TaMoW8 (P-1)

TaMoW8 was built from TiW4 (C2/m) by replacing 50% of the Ti by Ta in an ordered pattern, then replacing Ti by Mo.

The DFT code relaxed the cell in r2SCAN, with the DFT code's soft PAW datasets, plane waves to 500 eV, Gaussian smearing of 0.1 eV. A copy was also relaxed with the hybrid HSE06, PBEsol and the machine-learned potential PET-MAD-S 1.6.

Computing times, on virtual CPUs of a shared AMD EPYC server
Method | k-points | One run
r2SCAN | 8×7×5 | 2.2 min on 1 CPU
PBEsol | 8×7×5 | 92 s on 1 CPU
r2SCAN+SOC | 8×7×5 | 1.7 min on 6 CPUs
HSE06 | 8×7×5 | 97 s on 8 CPUs
PET-MAD-S 1.6 | n/a | under 1 s on 1 CPU
One run is the wall time to compute the 10-atom cell from scratch, at fixed geometry with those k-points, plus any analysis of its bands, orbitals and charges, which differs between methods.

HSE06 tends to make a metal's bands too wide and its moments too large, so a GGA is often nearer to measurement. The density of states is a broadened average over interpolated bands, and can be 20% or more from the value at the Fermi level itself.

The crystal is triclinic (P-1). Its primitive cell in fractional coordinates:
a, b, c = 5.275, 5.269, 6.924 Å; α, β, γ = 77.96°, 110.21°, 117.11°
Ta 0 0 0
Mo 0.5 0.5 0
W 0.4982 0.2988 0.3996
W 0.0007 0.7991 0.4022
W 0.5018 0.7012 0.6004
W 0.9993 0.2009 0.5978
W 0.4977 0.1021 0.7987
W 0.0008 0.598 0.7981
W 0.5023 0.8979 0.2013
W 0.9992 0.402 0.2019

At 0 K, r2SCAN finds no imaginary vibration at the zone centre.

Property | r2SCAN | HSE06 | PBEsol | PET-MAD-S 1.6
Formation energy (eV/atom) | −0.050 | −0.053 | −0.050 | −0.040
Volume per atom (Å³) | 16.05 | 15.95 | 15.81 | 16.09
Bulk modulus (GPa) | n/a | n/a | 308 | 220
Density of states at E_F (states/eV per atom) | 0.37 | 0.30 | 0.40 | n/a
Shear modulus (GPa) | n/a | n/a | 148 | 117
Debye temperature from elasticity (K) | n/a | n/a | 376 | 335
Highest phonon at Γ (cm⁻¹) | 256 | 262 | 254 | 224

It has no band gap in r2SCAN, and the states at the Fermi level are mainly W d. It has none in HSE06 either.